Relaxed structures: MgGa5O8

The amount of N in MgGa5O8 was varied, by putting it in place of one O atom (next to 4 Ga) in cells of 28 and 14 atoms. In each cell the atoms and the lattice relaxed.

MgGa5O8 (F-43m), relaxed in OFR2 (VASP):
{"group": "F-43m", "cell": {"a": 8.422}, "sites": [["Ga", "4c", 0.25, 0.25, 0.25], ["Ga", "16e", 0.1267, 0.1267, 0.6267], ["Mg", "4a", 0, 0, 0], ["O", "16e", 0.1143, 0.1143, 0.3857], ["O", "16e", 0.1364, 0.1364, 0.8636]]}

N substituting for O (next to 4 Ga) in MgGa5O8 (F-43m), 6.25% N, relaxed in r2SCAN (VASP):
28
Lattice="0 -4.1872 -4.1872 0.008 -4.1996 4.1996 -8.381 0.008 -0.008" pbc="T T T"
O -3.194 -3.235 -3.189
O -7.276 -3.037 -3.044
Ga -2.081 -2.103 -2.084
O -5.335 -3.013 -1.175
O -7.276 -1.144 -1.151
O -3.029 -5.306 -1.137
Ga -1.057 -5.261 -1.058
Ga -7.304 -3.118 -1.069
O -7.392 -5.163 -0.984
O -0.944 -3.236 -0.951
O -3.194 -0.998 -0.952
Mg -4.198 -4.166 -0.021
Ga -5.261 -7.305 1.008
O -0.948 -5.156 0.968
O -7.392 -3.203 0.976
O -5.17 -1.009 1.009
O -5.34 -5.31 1.123
Ga -7.311 -5.25 1.063
O -3.029 -3.05 1.119
Ga -1.057 -3.13 1.074
Ga -3.135 -1.06 1.06
O -1.128 -1.149 1.149
Ga -6.229 -2.144 2.144
Ga -5.261 -5.195 3.118
Ga -3.19 -3.121 3.121
O -1.158 -3.056 3.056
N -5.146 -3.242 3.242
Mg -0.009 -4.198 4.198

N substituting for O (next to 4 Ga) in MgGa5O8 (F-43m), 6.25% N, relaxed in PBEsol (VASP):
28
Lattice="0 -4.1923 -4.1923 0.0079 -4.2029 4.2029 -8.3919 0.0079 -0.0079" pbc="T T T"
O -3.192 -3.235 -3.191
O -7.285 -3.04 -3.047
Ga -2.086 -2.106 -2.086
O -5.341 -3.013 -1.18
O -7.285 -1.145 -1.153
O -3.032 -5.312 -1.139
Ga -1.06 -5.269 -1.06
Ga -7.312 -3.121 -1.071
O -7.403 -5.17 -0.986
O -0.95 -3.237 -0.956
O -3.192 -1.002 -0.957
Mg -4.204 -4.168 -0.024
Ga -5.271 -7.311 1.007
O -0.956 -5.165 0.973
O -7.403 -3.206 0.977
O -5.173 -1.011 1.011
Ga -7.32 -5.255 1.063
O -5.347 -5.315 1.122
O -3.032 -3.053 1.12
Ga -1.06 -3.132 1.077
Ga -3.137 -1.062 1.062
O -1.131 -1.15 1.15
Ga -6.232 -2.148 2.148
Ga -5.271 -5.199 3.118
Ga -3.194 -3.121 3.121
O -1.163 -3.059 3.059
N -5.148 -3.248 3.248
Mg -0.009 -4.201 4.201

N substituting for O (next to 4 Ga) in MgGa5O8 (F-43m), 6.25% N, relaxed in OFR2 (VASP):
28
Lattice="0 -4.1841 -4.1841 0.007 -4.1946 4.1946 -8.3804 0.007 -0.007" pbc="T T T"
O -3.189 -3.23 -3.183
O -7.277 -3.036 -3.042
Ga -2.085 -2.101 -2.083
O -5.334 -3.011 -1.173
O -3.026 -5.301 -1.134
Ga -1.056 -5.258 -1.06
Ga -7.306 -3.114 -1.07
O -7.277 -1.142 -1.148
O -7.395 -5.158 -0.985
O -0.949 -3.229 -0.955
O -3.189 -1.001 -0.954
Mg -4.198 -4.163 -0.021
Ga -5.265 -7.298 1.009
O -0.953 -5.154 0.97
O -7.395 -3.199 0.974
O -5.164 -1.01 1.01
O -5.342 -5.304 1.12
Ga -7.313 -5.245 1.061
O -3.026 -3.05 1.117
Ga -1.056 -3.124 1.074
Ga -3.133 -1.062 1.062
O -1.128 -1.146 1.146
Ga -6.226 -2.141 2.141
Ga -5.265 -5.193 3.114
Ga -3.187 -3.118 3.118
O -1.158 -3.054 3.054
N -5.143 -3.242 3.242
Mg -0.008 -4.192 4.192

N substituting for O (next to 4 Ga) in MgGa5O8 (F-43m), 12.5% N, relaxed in r2SCAN (VASP):
14
Lattice="0 4.1599 4.1599 4.1828 -0.0229 4.1828 4.1599 4.1599 0" pbc="T T T"
O 1.116 1.134 1.116
O 3.026 3.044 1.116
O 3.01 1.15 3.01
O 1.116 3.044 3.026
Ga 3.095 3.15 3.095
Ga 5.17 5.225 3.095
O 5.185 3.135 3.209
N 3.233 5.086 3.233
Mg 4.154 0.006 4.154
O 3.209 3.135 5.185
Ga 5.23 3.09 5.23
O 5.185 5.11 5.185
Ga 3.095 5.225 5.17
Ga 6.329 6.151 6.329

N substituting for O (next to 4 Ga) in MgGa5O8 (F-43m), 12.5% N, relaxed in PBEsol (VASP):
14
Lattice="0 4.1633 4.1633 4.1872 -0.0238 4.1872 4.1633 4.1633 0" pbc="T T T"
O 1.116 1.135 1.116
O 3.028 3.047 1.116
O 3.01 1.153 3.01
O 1.116 3.047 3.028
Ga 3.097 3.152 3.097
Ga 5.175 5.23 3.097
O 5.192 3.135 3.211
N 3.24 5.087 3.24
Mg 4.155 0.008 4.155
O 3.211 3.135 5.192
Ga 5.235 3.091 5.235
O 5.192 5.115 5.192
Ga 3.097 5.23 5.175
Ga 6.338 6.152 6.338

N substituting for O (next to 4 Ga) in MgGa5O8 (F-43m), 12.5% N, relaxed in OFR2 (VASP):
14
Lattice="0 4.1568 4.1568 4.1805 -0.0238 4.1805 4.1568 4.1568 0" pbc="T T T"
O 1.114 1.132 1.114
O 3.025 3.043 1.114
O 3.008 1.149 3.008
O 1.114 3.043 3.025
Ga 3.092 3.146 3.092
Ga 5.168 5.221 3.092
O 5.182 3.131 3.206
N 3.233 5.08 3.233
Mg 4.15 0.007 4.15
O 3.206 3.131 5.182
Ga 5.228 3.086 5.228
O 5.182 5.107 5.182
Ga 3.092 5.221 5.168
Ga 6.325 6.145 6.325
